Relaxed structures: SnS2

In SnS2, one Sn atom in 9 was replaced by Ni, As or Se. All runs used one cell of 27 atoms, in which the atoms and the lattice relaxed.

Ni substituting for Sn in SnS2 (P-3m1), 1 in 9, relaxed in r2SCAN+rVV10:
{"group": "R-3m", "cell": {"a": 10.867, "c": 17.881}, "sites": [["Ni", "3a", 0, 0, 0], ["S", "18h", 0.1004, 0.2008, 0.9243], ["S", "18h", 0.1107, 0.2214, 0.5846], ["S", "18h", 0.1107, 0.5554, 0.917], ["Sn", "6c", 0, 0, 0.3326], ["Sn", "18f", 0, 0.3311, 0]]}

Ni substituting for Sn in SnS2 (P-3m1), 1 in 9, relaxed in rVV10:
{"group": "R-3m", "cell": {"a": 11.105, "c": 17.467}, "sites": [["Ni", "3a", 0, 0, 0], ["S", "18h", 0.1001, 0.2002, 0.9214], ["S", "18h", 0.1104, 0.5552, 0.9133], ["S", "18h", 0.1105, 0.2209, 0.5816], ["Sn", "6c", 0, 0, 0.3318], ["Sn", "18f", 0, 0.331, 0]]}

As substituting for Sn in SnS2 (P-3m1), 1 in 9, relaxed in r2SCAN+rVV10:
{"group": "R-3m", "cell": {"a": 10.922, "c": 17.867}, "sites": [["As", "3a", 0, 0, 0], ["S", "18h", 0.1081, 0.2163, 0.9185], ["S", "18h", 0.1106, 0.5553, 0.9175], ["S", "18h", 0.1111, 0.2222, 0.5848], ["Sn", "6c", 0, 0, 0.3325], ["Sn", "18f", 0, 0.3318, 0]]}

As substituting for Sn in SnS2 (P-3m1), 1 in 9, relaxed in rVV10:
{"group": "R-3m", "cell": {"a": 11.167, "c": 17.463}, "sites": [["As", "3a", 0, 0, 0], ["S", "18h", 0.1085, 0.217, 0.9148], ["S", "18h", 0.1105, 0.5552, 0.9143], ["S", "18h", 0.111, 0.2221, 0.5815], ["Sn", "6c", 0, 0, 0.3323], ["Sn", "18f", 0, 0.3319, 0]]}

Se substituting for Sn in SnS2 (P-3m1), 1 in 9, relaxed in r2SCAN+rVV10:
{"group": "R-3m", "cell": {"a": 10.944, "c": 17.894}, "sites": [["S", "18h", 0.1098, 0.2196, 0.918], ["S", "18h", 0.1105, 0.5552, 0.9177], ["S", "18h", 0.1109, 0.2218, 0.5851], ["Se", "3a", 0, 0, 0], ["Sn", "6c", 0, 0, 0.3325], ["Sn", "18f", 0, 0.3324, 0]]}

Se substituting for Sn in SnS2 (P-3m1), 1 in 9, relaxed in rVV10:
{"group": "R-3m", "cell": {"a": 11.184, "c": 17.491}, "sites": [["S", "18h", 0.1099, 0.2198, 0.9146], ["S", "18h", 0.1104, 0.5552, 0.9144], ["S", "18h", 0.1109, 0.2218, 0.5818], ["Se", "3a", 0, 0, 0], ["Sn", "6c", 0, 0, 0.3324], ["Sn", "18f", 0, 0.3324, 0]]}
